Relaxed structures: MgTiO3

In MgTiO3, every O atom was replaced by S or Se. Each began in the structure of MgTiO3, and the atoms and the lattice relaxed within its symmetry.

MgTiO3 (Cm), relaxed in PBEsol (GPAW):
{"group": "Cm", "cell": {"a": 13.05, "b": 2.988, "c": 5.025, "beta": 90.93}, "sites": [["Mg", "2a", 0.0475, 0, 0.8392], ["Mg", "2a", 0.3215, 0, 0.7861], ["O", "2a", 0.0343, 0.5, 0.1275], ["O", "2a", 0.1213, 0, 0.4904], ["O", "2a", 0.198, 0, 0.031], ["O", "2a", 0.3006, 0.5, 0.4983], ["O", "2a", 0.3811, 0.5, 0.0217], ["O", "2a", 0.4604, 0, 0.5906], ["Ti", "2a", 0.1829, 0.5, 0.2848], ["Ti", "2a", 0.4523, 0.5, 0.3304]]}

MgTiO3 (Cm), relaxed in LDA (CP2K):
{"group": "Cm", "cell": {"a": 12.853, "b": 2.965, "c": 5.006, "beta": 90.81}, "sites": [["Mg", "2a", 0.1786, 0.5, 0.2139], ["Mg", "2a", 0.4526, 0.5, 0.1619], ["O", "2a", 0.039, 0.5, 0.4072], ["O", "2a", 0.1197, 0, 0.9763], ["O", "2a", 0.1987, 0, 0.502], ["O", "2a", 0.3028, 0.5, 0.9706], ["O", "2a", 0.3784, 0.5, 0.5134], ["O", "2a", 0.4662, 0, 0.8686], ["Ti", "2a", 0.0476, 0, 0.6687], ["Ti", "2a", 0.3164, 0, 0.7174]]}

MgTiS3 (Cm), relaxed in PBEsol (GPAW):
{"group": "Cm", "cell": {"a": 18.256, "b": 3.495, "c": 6.052, "beta": 91.53}, "sites": [["Mg", "2a", 0.0118, 0, 0.7904], ["Mg", "2a", 0.3204, 0, 0.8165], ["S", "2a", 0.0573, 0.5, 0.0777], ["S", "2a", 0.1082, 0, 0.5101], ["S", "2a", 0.2156, 0, 0.0846], ["S", "2a", 0.2723, 0.5, 0.5672], ["S", "2a", 0.3974, 0.5, 0.0246], ["S", "2a", 0.4463, 0, 0.5271], ["Ti", "2a", 0.1799, 0.5, 0.318], ["Ti", "2a", 0.4908, 0.5, 0.2838]]}

MgTiSe3 (Cm), relaxed in PBEsol (GPAW):
{"group": "Cm", "cell": {"a": 19.282, "b": 3.654, "c": 6.253, "beta": 91.03}, "sites": [["Mg", "2a", 0.0065, 0, 0.7902], ["Mg", "2a", 0.3243, 0, 0.8119], ["Se", "2a", 0.0594, 0.5, 0.0717], ["Se", "2a", 0.1094, 0, 0.5212], ["Se", "2a", 0.2156, 0, 0.0749], ["Se", "2a", 0.2726, 0.5, 0.5622], ["Se", "2a", 0.3955, 0.5, 0.039], ["Se", "2a", 0.4435, 0, 0.5284], ["Ti", "2a", 0.1785, 0.5, 0.315], ["Ti", "2a", 0.4946, 0.5, 0.2854]]}

MgTiSe3 (Cm), relaxed in LDA (CP2K):
{"group": "Cm", "cell": {"a": 19.127, "b": 3.637, "c": 6.199, "beta": 91.49}, "sites": [["Mg", "2a", 0.0058, 0, 0.7909], ["Mg", "2a", 0.3223, 0, 0.8148], ["Se", "2a", 0.0593, 0.5, 0.0743], ["Se", "2a", 0.1116, 0, 0.5267], ["Se", "2a", 0.2123, 0, 0.0703], ["Se", "2a", 0.2767, 0.5, 0.5489], ["Se", "2a", 0.3949, 0.5, 0.0443], ["Se", "2a", 0.4433, 0, 0.5266], ["Ti", "2a", 0.1779, 0.5, 0.3143], ["Ti", "2a", 0.496, 0.5, 0.2889]]}
